Computed properties of Sr6ZnIn (Cmmm)

Sr6ZnIn was modelled from Sr6ZnAl (I4/mmm) by rearranging the Al and Zn atoms into a pattern of space group Cmmm, then replacing Al by In.

VASP relaxed the cell in r2SCAN, with PBE PAW potentials (Zn, Sr_sv, In_d), a 450 eV cutoff, Gaussian smearing of 0.1 eV. That geometry also served for the hybrid HSE06 (VASP). A copy was also relaxed with PBEsol (GPAW) and the machine-learned potential SevenNet-l3i5.

Computing times, on virtual CPUs of a shared AMD EPYC server
Method | k-points | One run
r2SCAN (VASP) | 5×5×9 | not given
r2SCAN (GPAW) | 5×5×9 | 9.1 min on 8 CPUs
PBEsol (GPAW) | 5×5×9 | 3.3 min on 6 CPUs
HSE06 (VASP) | 4×4×8 | not given
HSEsol (VASP) | 4×4×8 | not given
SevenNet-l3i5 | n/a | under 1 s on 1 CPU
One run is the wall time to compute the 8-atom cell from scratch, at fixed geometry with those k-points, plus any analysis of its bands, orbitals and charges, which differs between methods. HSE06 (VASP) takes its exact exchange from every second k-point along each axis. HSEsol (VASP) takes its exact exchange from every second k-point along each axis.

HSE06 tends to make a metal's bands too wide and its moments too large, so a GGA is often nearer to measurement. The density of states is a broadened average over interpolated bands, and can be 20% or more from the value at the Fermi level itself.

The crystal is orthorhombic (Cmmm). Its primitive cell in extended XYZ format, in Å:
8
Lattice="-2.8846 -2.8846 -10.4222 -2.8846 -2.8846 10.4222 -2.8906 2.8906 0" pbc="T T T"
In -2.885 -2.885 0
Zn 0 0 0
Sr -2.885 -2.885 -5.168
Sr -2.885 -2.885 5.168
Sr -2.852 0.039 1.89
Sr -5.808 -2.917 1.89
Sr -2.852 0.039 -1.89
Sr -5.808 -2.917 -1.89

Property | r2SCAN | HSE06 | PBEsol | SevenNet-l3i5
Formation energy (eV/atom) | −0.190 | n/a | −0.151 | −0.159
Volume per atom (Å³) | 43.45 | n/a | 40.91 | 44.62
Bulk modulus (GPa) | n/a | n/a | n/a | 19
Density of states at E_F (states/eV per atom) | 0.83 | 0.58 | 0.85 | n/a

It has no band gap in r2SCAN. It has none in HSE06 or HSEsol either. Local-orbital LDA in the program SIESTA disagrees on the volume per atom, giving 37.31 Å³.

At 0 K, SevenNet-l3i5 finds no imaginary vibration in a supercell of 32 atoms.